Tetragonal PdPt3Au2Zn2 from first principles

PdPt3Au2Zn2 was derived from Pd2AuZn (P4/mmm) by replacing 75% of the Pd by Pt in an ordered pattern.

Method
The DFT code relaxed the cell in r2SCAN, with the DFT code's soft PAW datasets, plane waves to 500 eV, Gaussian smearing of 0.1 eV. That geometry also served for the hybrid HSE06 and the hybrid HSE03+SOC. A copy was also relaxed with PBEsol.

Computing times, on virtual CPUs of a shared Intel Xeon server
Method | k-points | One run
r2SCAN | 9×9×9 | 3.5 min on 1 CPU
PBEsol | 9×9×9 | 2.7 min on 1 CPU
r2SCAN+SOC | 9×9×9 | 4.7 min on 2 CPUs
HSE06 | 7×7×7 | 3.4 min on 8 CPUs
HSE03+SOC | 7×7×7 | 7.5 min on 16 CPUs
One run is the wall time to compute the 8-atom cell from scratch, at fixed geometry with those k-points, plus any analysis of its bands, orbitals and charges, which differs between methods.

HSE06 tends to make a metal's bands too wide and its moments too large, so a GGA is often nearer to measurement. HSE03+SOC tends to make a metal's bands too wide and its moments too large, so a GGA is often nearer to measurement. HSE03 is the screened hybrid HSE with about the range that was first printed for it, which is shorter than HSE06's. The density of states is a broadened average over interpolated bands, and can be 20% or more from the value at the Fermi level itself.

Structure
The crystal is tetragonal (I4mm). Its primitive cell in POSCAR format:
PdPt3Au2Zn2
1.0
-2.8867 2.8867 0
-2.8867 -2.8867 0
2.8867 0 7.2957
Zn Pt Pd Au
2 3 1 2
Direct
0.2495 0.7495 0.499
0.7495 0.2495 0.499
0.1382 0.1382 0.2765
0.3618 0.3618 0.7237
0.8619 0.8619 0.7237
0.6374 0.6374 0.2748
0.0008 0.5008 0.0017
0.5008 0.0008 0.0017

Properties
Formation energy (eV/atom): r2SCAN gives −0.331, PBEsol gives −0.294
Volume per atom (Å³): r2SCAN gives 15.20, PBEsol gives 14.89
Density of states within 0.4 eV of E_F (states/eV per atom): r2SCAN gives 0.36, HSE06 gives 0.27, PBEsol gives 0.41, HSE03+SOC gives 0.31

It has no band gap in r2SCAN. It has none in HSE06 or HSE03+SOC either.

Stability
At 0 K, the machine-learned potential PET-OMat-S finds no imaginary vibration in a supercell of 32 atoms.